Computed properties of Cs3Rb3Cl3I2Br (Cmm2)

Cs3Rb3Cl3I2Br was modelled from CsRbClBr (P4mm; itself made from CsCl by substitution) by replacing 66.7% of the Br by I in an ordered pattern.

Our DFT code relaxed the cell in PBEsol, with our DFT code's soft PAW datasets, plane waves to 420 eV, Gaussian smearing of 0.02 eV. That geometry also served for r2SCAN (GPAW).

Computing times, on virtual CPUs of a shared Intel Xeon (Granite Rapids) server
Method | k-points | One run
PBEsol (our DFT code) | 4×3×4 | 2.5 min on 1 CPU
r2SCAN (GPAW) | 4×3×4 | not given
One run is the wall time to compute the 12-atom cell from scratch, at fixed geometry with those k-points, plus any analysis of its bands, orbitals and charges, which differs between methods.

Spin-orbit coupling is left out of the properties listed below, though the crystal holds I. The formation energy's elemental references include the Br2 molecule and the I2 molecule.

The crystal is orthorhombic (Cmm2). Its primitive cell in POSCAR format:
Cs3Rb3Cl3I2Br
1.0
-4.1588 -4.1588 0
0 0 -8.3815
8.325 -4.1663 0
Cl I Br Rb Cs
3 2 1 3 3
Direct
0.5008 0.2565 0.0016
0.8326 0.2565 0.6651
0.1667 0.262 0.3333
0.5001 0.7385 0.0001
0.8333 0.7385 0.6666
0.1667 0.7442 0.3333
0.0039 0.4811 0.0078
0.3294 0.4811 0.6589
0.6667 0.486 0.3333
0.0029 0.02 0.0058
0.3304 0.02 0.6608
0.6667 0.0155 0.3333

Property | Method and value
Band gap (eV) | PBEsol gives 3.83, r2SCAN gives 4.73
Formation energy (eV/atom) | PBEsol gives −1.838
Volume per atom (Å³) | PBEsol gives 36.28
Mean static permittivity | PBEsol gives 9.3
Bulk modulus (GPa) | PBEsol gives 16

In PBEsol the gap is indirect; the valence edge is mainly I p and Br p; the conduction edge is mainly Cs s and Rb s.

At 0 K, PBEsol finds no imaginary vibration at the zone centre. Its PBEsol energy of mixing from CsRbClBr and CsRbClI in the P4mm structure is +4 meV/atom.